Cubic LiCr4Mn3O12 from first principles

The starting structure is that of NaMn7O12 (Im-3), with the Mn on one of its sites replaced by Cr, and Na replaced by Li.

VASP relaxed the atoms and the lattice in PBE+U, with PBE PAW potentials (Li_sv, O, Cr_pv, Mn_pv), a 520 eV cutoff, Gaussian smearing of 0.05 eV, U = 3.7 eV on Cr d, U = 3.9 eV on Mn d and 4×4×4 k-points along the computed cell's own vectors. r2SCAN was run once at that geometry, with no U, from the same starting spins. Its potential for Cr has the 3p shell in the core. The spins are collinear and spin–orbit coupling is left out, so no moment has an orbital part. An atom's moment is the part within a sphere round it, so the atoms' moments needn't add up to the cell's. In a test, such moments on V to Ni lay typically 0.2 to 0.4 μB from measured ordered moments. In a test, a search of spin orders like the one below ended with antiparallel spins for three in four known antiferromagnets, and with parallel ones for seven in eight ferromagnets.

Computing times, on virtual CPUs of a shared Intel Xeon server
Method | k-points | Work | Runs | Total CPU time
PBE+U (VASP) | 4×4×4 | 1 cell of 20 atoms, relaxed | 5 | 3.8 h
r2SCAN (VASP) | 4×4×4 | 1 cell of 20 atoms, fixed geometry | 1 | 21 min
A total includes any relaxation, mostly from another method's geometry, and further runs for band edges, spin states, other properties or references, whose cells and meshes can differ.

A machine-learned potential finds that the relaxed structure, once disturbed, distorts and gains about 6 meV per atom or more. In a metal, r2SCAN tends to overstate moments. The PBE+U formation energy is against the pure elements, each relaxed by the same method but with no U on Cr or Mn. It includes the fitted corrections of Wang et al. (2021) that the Materials Project uses: −0.687 eV for each O, −1.999 eV for each Cr and −1.668 eV for each Mn. In a test on known compounds, such values lay typically 0.05 eV per atom from measured enthalpies, and over 0.18 in one case of ten. It doesn't show whether the crystal is stable against other compounds.

The crystal is cubic, Im-3 (No. 204), with a = 7.414 Å. These and the sites are of the conventional cell, and the computed one has 20 atoms.

Element | Site | Position | Spin moment in PBE+U (μB) | Spin moment in r2SCAN (μB)
Li | 2a | 0, 0, 0 | 0.00 | 0.00
O | 24g | 0, 0.1807, 0.3121 | −0.11 | −0.03
Cr | 8c | 1/4, 1/4, 1/4 | 2.72 | 2.57
Mn | 6b | 0, 0, 1/2 | 3.94 | 3.82

Property | Method and value
Net spin moment of the 20-atom cell | PBE+U gives 22.00 μB, r2SCAN gives 21.99 μB
Formation energy | PBE+U gives −2.099 eV/atom
Volume | PBE+U gives 10.19 Å³ per atom

In PBE+U the state given has parallel spins, and no gap or one of under 0.1 eV. Its spins started with sizes of 4 μB on Cr and 5 μB on Mn. The crystal was first relaxed from a start with parallel spins, and two other patterns of signs were then tried at that geometry. The first state is the one given. The nearest other had antiparallel spins that don't cancel, with a net moment of 3.04 μB for this cell, and lay 46 meV per atom of Cr or Mn above it. An order that wasn't tried may lie lower. The relaxation kept the symmetry of the atoms and their starting spins. Any distortions of under 0.02 Å were then averaged out.